Crystal record: Li7Cr5O12 (C2/m)

The starting structure is Materials Project mp-757087.

VASP relaxed the atoms and the lattice in PBE+U, with PBE PAW potentials (Li_sv, O, Cr_pv), a 520 eV cutoff, Gaussian smearing of 0.05 eV, U = 3.7 eV on Cr d and 5×5×3 k-points along the computed cell's own vectors. r2SCAN was run once at that geometry, with no U, from the same starting spins. Its potential for Cr has the 3p shell in the core. The spins are collinear and spin–orbit coupling is left out, so no moment has an orbital part. An atom's moment is the part within a sphere round it, so the atoms' moments needn't add up to the cell's. In a test, such moments on V to Ni lay typically 0.2 to 0.4 μB from measured ordered moments. In a test, a search of spin orders like the one below ended with antiparallel spins for three in four known antiferromagnets, and with parallel ones for seven in eight ferromagnets.

Computing times, on virtual CPUs of a shared Intel Xeon server
Method | k-points | Work | Runs | Total CPU time
PBE+U (VASP) | 5×5×3 | 1 cell of 24 atoms, relaxed | 18 | 12 h
r2SCAN (VASP) | 5×5×3 | 1 cell of 24 atoms, fixed geometry | 1 | 2.6 h
A total includes any relaxation, mostly from another method's geometry, and further runs for band edges, spin states, other properties or references, whose cells and meshes can differ.

The PBE+U formation energy is against the pure elements, each relaxed by the same method but with no U on Cr. It includes the fitted corrections of Wang et al. (2021) that the Materials Project uses: −0.687 eV for each O and −1.999 eV for each Cr. In a test on known compounds, such values lay typically 0.05 eV per atom from measured enthalpies, and over 0.18 in one case of ten. It doesn't show whether the crystal is stable against other compounds.

Property | Method and value
Net spin moment of the 24-atom cell | PBE+U gives 13.00 μB, r2SCAN gives 13.00 μB
Formation energy | PBE+U gives −2.324 eV/atom
Volume | PBE+U gives 9.00 Å³ per atom

In PBE+U the state given has parallel spins, and a gap at the computed k-points. Its spins started with sizes of 4 μB on Cr. The crystal was first relaxed from a start with parallel spins, and two other patterns of signs were then tried at that geometry. The first state was taken further. The nearest other had antiparallel spins that don't cancel, with a net moment of 4.93 μB for this cell, and lay 4 meV per atom of Cr above it. So small a difference leaves the true order open. While the symmetry was kept, the lowest of these states had partly filled d levels and no gap. So it was relaxed again with no symmetry, which lets the d orbitals fill otherwise. That lowered it by 17 meV per atom, and gave the structure and values here. The orders weren't compared again. Any distortions of under 0.02 Å were then averaged out.

The crystal is monoclinic (C2/m). Its 24-atom cell in fractional coordinates:
a, b, c = 5.076, 5.076, 9.768 Å; α, β, γ = 94.79°, 94.79°, 119.51°
Li 0.251 0.25 0.2521
Li 0.5894 0.9135 0.2522
Li 0.4106 0.0847 0.747
Li 0.7491 0.7482 0.7472
Li 0.0856 0.4097 0.747
Li 0.9144 0.5885 0.2522
Li 0 0.9991 0.4996
O 0.465 0.7971 0.8859
O 0.6818 0.047 0.6122
O 0.3961 0.3952 0.6104
O 0.9521 0.3174 0.387
O 0.202 0.5341 0.1133
O 0.6039 0.603 0.3888
O 0.8695 0.8686 0.1155
O 0.3183 0.9511 0.387
O 0.535 0.2011 0.1133
O 0.1305 0.1296 0.8838
O 0.7981 0.4641 0.8859
O 0.048 0.6808 0.6122
Cr 0.3291 0.67 0.4996
Cr 0.5 0.4991 0.9996
Cr 0.8331 0.166 0.9996
Cr 0.6709 0.3282 0.4996
Cr 0.1669 0.8322 0.9996

Spin moments in μB, in the same order of atoms:
PBE+U: 0.00 0.00 0.00 0.00 0.00 0.00 0.00 −0.02 −0.05 −0.02 −0.05 −0.02 −0.02 −0.02 −0.05 −0.02 −0.02 −0.02 −0.05 2.12 2.95 2.95 2.12 2.95
r2SCAN: 0.00 0.00 0.00 0.00 0.00 0.00 0.00 0.02 −0.04 0.00 −0.04 0.02 0.00 0.02 −0.04 0.02 0.02 0.02 −0.04 2.11 2.87 2.87 2.11 2.87